Relaxed structures: Fe3Co2Ni2

The amount of Pd in Fe3Co2Ni2 was varied, by putting it in place of one Ni atom (site 2 of 2) in cells of 28 and 14 atoms. In each cell the atoms and the lattice relaxed.

Fe3Co2Ni2 (R3m), spin-polarized, relaxed in PBEsol:
{"group": "R3m", "cell": {"a": 2.463, "c": 42.83}, "sites": [["Co", "3a", 0, 0, 0.2857], ["Co", "3a", 0, 0, 0.4279], ["Fe", "3a", 0, 0, 0.0002], ["Fe", "3a", 0, 0, 0.142], ["Fe", "3a", 0, 0, 0.8581], ["Ni", "3a", 0, 0, 0.5719], ["Ni", "3a", 0, 0, 0.7142]]}

Pd substituting for Ni (site 2 of 2) in Fe3Co2Ni2 (R3m), 12.5% Pd, spin-polarized, relaxed in PBEsol:
{"group": "R3m", "cell": {"a": 4.962, "c": 43.054}, "sites": [["Co", "3a", 0, 0, 0.7858], ["Co", "3a", 0, 0, 0.9278], ["Co", "9b", 0.0004, 0.5002, 0.9275], ["Co", "9b", 0.1698, 0.3395, 0.1204], ["Fe", "3a", 0, 0, 0.358], ["Fe", "3a", 0, 0, 0.5012], ["Fe", "3a", 0, 0, 0.641], ["Fe", "9b", 0.0009, 0.5004, 0.5007], ["Fe", "9b", 0.0043, 0.5021, 0.3569], ["Fe", "9b", 0.1671, 0.3343, 0.9748], ["Ni", "3a", 0, 0, 0.2142], ["Ni", "9b", 0.1667, 0.3335, 0.4053], ["Ni", "9b", 0.1668, 0.3337, 0.5477], ["Pd", "3a", 0, 0, 0.0721]]}

Pd substituting for Ni (site 2 of 2) in Fe3Co2Ni2 (R3m), 12.5% Pd, spin-polarized, relaxed in r2SCAN:
{"group": "R3m", "cell": {"a": 5.018, "c": 43.934}, "sites": [["Co", "3a", 0, 0, 0.7854], ["Co", "3a", 0, 0, 0.9271], ["Co", "9b", 0.0005, 0.5003, 0.9268], ["Co", "9b", 0.17, 0.3401, 0.1199], ["Fe", "3a", 0, 0, 0.3585], ["Fe", "3a", 0, 0, 0.5015], ["Fe", "3a", 0, 0, 0.6414], ["Fe", "9b", 0.0009, 0.5004, 0.501], ["Fe", "9b", 0.004, 0.502, 0.3574], ["Fe", "9b", 0.167, 0.3339, 0.9752], ["Ni", "3a", 0, 0, 0.214], ["Ni", "9b", 0.1668, 0.3336, 0.4054], ["Ni", "9b", 0.1669, 0.3338, 0.5475], ["Pd", "3a", 0, 0, 0.0723]]}

Pd substituting for Ni (site 2 of 2) in Fe3Co2Ni2 (R3m), 25% Pd, spin-polarized, relaxed in PBEsol:
14
Lattice="2.5066 0 0 -1.2533 2.1708 0 1.2533 -0.7236 28.6801" pbc="T T T"
Co 1.253 0.724 1.851
Pd 0 1.447 4.07
Fe 2.507 0 6.284
Fe 1.253 0.724 8.389
Co 0 1.447 10.396
Ni 2.507 0 12.395
Fe 1.253 0.724 14.397
Co 0 1.447 16.418
Ni 2.507 0 18.419
Fe 1.253 0.724 20.417
Fe 0 1.447 22.512
Co 2.507 0 24.517
Ni 1.253 0.724 26.517
Fe 0 1.447 28.519

Pd substituting for Ni (site 2 of 2) in Fe3Co2Ni2 (R3m), 25% Pd, spin-polarized, relaxed in r2SCAN:
14
Lattice="2.531 0 0 -1.2655 2.1919 0 1.2655 -0.7306 29.3239" pbc="T T T"
Co 1.266 0.731 1.918
Pd 0 1.461 4.161
Fe 2.531 0 6.397
Fe 1.266 0.731 8.558
Co 0 1.461 10.668
Ni 2.531 0 12.681
Fe 1.266 0.731 14.706
Co 0 1.461 16.81
Ni 2.531 0 18.82
Fe 1.266 0.731 20.85
Fe 0 1.461 23.001
Co 2.531 0 25.102
Ni 1.266 0.731 27.114
Fe 0 1.461 29.141
